Relaxed structures: LiNiP

The outermost plane of Li on both faces of a (100) film of LiNiP was replaced by Ga, Ag or Cd. The film has 12 atoms in its cell. They relaxed, at the in-plane lattice that an earlier step gave it.

A (100) film of LiNiP, about 8 Å thick (on the ordered crystal's own axes), relaxed in PBE (Quantum ESPRESSO):
12
Lattice="3.7254 0 0 0 5.8341 0 0 0 18.5882" pbc="T T F"
P 1.863 1.201 6.357
Li 1.863 3.859 6.559
Ni 0 0.21 6.669
Ni 1.863 0.009 8.334
P 0 4.579 8.325
Li 0 2.013 8.431
Li 1.863 3.821 10.157
P 1.863 1.255 10.263
Ni 0 5.825 10.254
Ni 1.863 5.624 11.919
Li 0 1.975 12.029
P 0 4.633 12.231

A (100) film of LiNiP, about 8 Å thick (on the ordered crystal's own axes), with Ga for the outermost Li, relaxed in PBE (Quantum ESPRESSO):
12
Lattice="3.7254 0 0 0 5.8341 0 0 0 18.8675" pbc="T T F"
Ga 1.863 3.873 6.487
P 1.863 1.209 6.55
Ni 0 5.793 6.723
Li 0 1.962 8.445
P 0 4.508 8.527
Ni 1.863 5.819 8.498
P 1.863 1.326 10.34
Ni 0 0.015 10.369
Li 1.863 3.872 10.423
Ni 1.863 0.041 12.145
P 0 4.625 12.317
Ga 0 1.961 12.381

A (100) film of LiNiP, about 8 Å thick (on the ordered crystal's own axes), with Ag for the outermost Li, relaxed in PBE (Quantum ESPRESSO):
12
Lattice="3.7254 0 0 0 5.8341 0 0 0 18.8675" pbc="T T F"
P 1.863 1.181 6.455
Ni 0 0.088 6.751
Ag 1.863 3.617 6.862
Ni 1.863 0.027 8.459
Li 0 1.994 8.472
P 0 4.574 8.531
P 1.863 1.26 10.336
Li 1.863 3.84 10.395
Ni 0 5.808 10.408
Ag 0 2.217 12.006
Ni 1.863 5.746 12.117
P 0 4.653 12.412

A (100) film of LiNiP, about 8 Å thick (on the ordered crystal's own axes), with Cd for the outermost Li, relaxed in PBE (Quantum ESPRESSO):
12
Lattice="3.7254 0 0 0 5.8341 0 0 0 18.8675" pbc="T T F"
Cd 1.863 3.664 6.315
P 1.863 1.012 6.426
Ni 0 5.723 6.736
Li 0 1.932 8.417
Ni 1.863 5.78 8.472
P 0 4.506 8.599
P 1.863 1.328 10.268
Ni 0 0.054 10.395
Li 1.863 3.902 10.45
Ni 1.863 0.111 12.132
P 0 4.822 12.442
Cd 0 2.17 12.553
